Relaxed structures: LaCrTeO6

A uniaxial stress strained LaCrTeO6 along [11-20]. Positive strain is tensile. Indices refer to the conventional cell of the ordered crystal (P-31c). The atoms and the rest of the lattice relaxed, so that the only stress is the imposed one.

LaCrTeO6 (P-31c), spin-polarized, relaxed in r2SCAN (VASP):
{"group": "P-31c", "cell": {"a": 5.169, "c": 10.406}, "sites": [["Cr", "2c", "1/3", "2/3", 0.25], ["La", "2b", 0, 0, 0], ["O", "12i", 0.0091, 0.3757, 0.854], ["Te", "2d", "1/3", "2/3", 0.75]]}

LaCrTeO6 (P-31c), spin-polarized, relaxed in PBEsol (VASP):
{"group": "P-31c", "cell": {"a": 5.163, "c": 10.334}, "sites": [["Cr", "2c", "1/3", "2/3", 0.25], ["La", "2b", 0, 0, 0], ["O", "12i", 0.0032, 0.372, 0.855], ["Te", "2d", "1/3", "2/3", 0.75]]}

LaCrTeO6 (P-31c), +0.75% uniaxial strain along [11-20], spin-polarized, relaxed in r2SCAN (VASP):
{"group": "C2/c", "cell": {"a": 5.208, "b": 8.926, "c": 10.38, "beta": 90.24}, "sites": [["Cr", "4e", 0, 0.3323, 0.75], ["La", "4a", 0, 0, 0], ["O", "8f", 0.1296, 0.4961, 0.3539], ["O", "8f", 0.1802, 0.1881, 0.354], ["O", "8f", 0.1949, 0.1828, 0.8542], ["Te", "4e", 0, 0.3335, 0.25]]}

LaCrTeO6 (P-31c), +0.75% uniaxial strain along [11-20], spin-polarized, relaxed in PBEsol (VASP):
{"group": "C2/c", "cell": {"a": 5.201, "b": 8.913, "c": 10.31, "beta": 90.24}, "sites": [["Cr", "4e", 0, 0.3322, 0.75], ["La", "4a", 0, 0, 0], ["O", "8f", 0.1305, 0.4991, 0.3549], ["O", "8f", 0.1844, 0.1862, 0.355], ["O", "8f", 0.19, 0.1838, 0.8552], ["Te", "4e", 0, 0.3335, 0.25]]}

LaCrTeO6 (P-31c), +1.5% uniaxial strain along [11-20], spin-polarized, relaxed in r2SCAN (VASP):
{"group": "C2/c", "cell": {"a": 5.247, "b": 8.899, "c": 10.355, "beta": 90.46}, "sites": [["Cr", "4e", 0, 0.3312, 0.75], ["La", "4a", 0, 0, 0], ["O", "8f", 0.1302, 0.4968, 0.3539], ["O", "8f", 0.1816, 0.1883, 0.354], ["O", "8f", 0.1972, 0.1822, 0.8545], ["Te", "4e", 0, 0.3337, 0.25]]}

LaCrTeO6 (P-31c), +1.5% uniaxial strain along [11-20], spin-polarized, relaxed in PBEsol (VASP):
{"group": "C2/c", "cell": {"a": 5.24, "b": 8.884, "c": 10.285, "beta": 90.46}, "sites": [["Cr", "4e", 0, 0.3311, 0.75], ["La", "4a", 0, 0, 0], ["O", "8f", 0.1311, 0.4998, 0.3549], ["O", "8f", 0.1858, 0.1865, 0.355], ["O", "8f", 0.1923, 0.1831, 0.8554], ["Te", "4e", 0, 0.3337, 0.25]]}

LaCrTeO6 (P-31c), +2.25% uniaxial strain along [11-20], spin-polarized, relaxed in r2SCAN (VASP):
{"group": "C2/c", "cell": {"a": 5.286, "b": 8.872, "c": 10.329, "beta": 90.66}, "sites": [["Cr", "4e", 0, 0.3302, 0.75], ["La", "4a", 0, 0, 0], ["O", "8f", 0.1307, 0.4975, 0.354], ["O", "8f", 0.1828, 0.1885, 0.354], ["O", "8f", 0.1993, 0.1816, 0.8547], ["Te", "4e", 0, 0.334, 0.25]]}

LaCrTeO6 (P-31c), +2.25% uniaxial strain along [11-20], spin-polarized, relaxed in PBEsol (VASP):
{"group": "C2/c", "cell": {"a": 5.279, "b": 8.856, "c": 10.259, "beta": 90.67}, "sites": [["Cr", "4e", 0, 0.33, 0.75], ["La", "4a", 0, 0, 0], ["O", "8f", 0.1317, 0.4994, 0.855], ["O", "8f", 0.1872, 0.1867, 0.3551], ["O", "8f", 0.1944, 0.1825, 0.8556], ["Te", "4e", 0, 0.334, 0.25]]}

LaCrTeO6 (P-31c), +2.25% uniaxial strain along [11-20], other dimensions held, spin-polarized, relaxed in r2SCAN (VASP):
{"group": "C2/c", "cell": {"a": 5.286, "b": 8.954, "c": 10.405, "beta": 90.0}, "sites": [["Cr", "4e", 0, 0.3314, 0.75], ["La", "4a", 0, 0, 0], ["O", "8f", 0.1291, 0.4965, 0.3534], ["O", "8f", 0.1796, 0.1885, 0.3533], ["O", "8f", 0.1962, 0.1822, 0.8538], ["Te", "4e", 0, 0.3339, 0.25]]}

LaCrTeO6 (P-31c), +2.25% uniaxial strain along [11-20], other dimensions held, spin-polarized, relaxed in PBEsol (VASP):
{"group": "C2/c", "cell": {"a": 5.279, "b": 8.942, "c": 10.334, "beta": 90.0}, "sites": [["Cr", "4e", 0, 0.3313, 0.75], ["La", "4a", 0, 0, 0], ["O", "8f", 0.1302, 0.4995, 0.3543], ["O", "8f", 0.1839, 0.1865, 0.3543], ["O", "8f", 0.1911, 0.1832, 0.8548], ["Te", "4e", 0, 0.3339, 0.25]]}
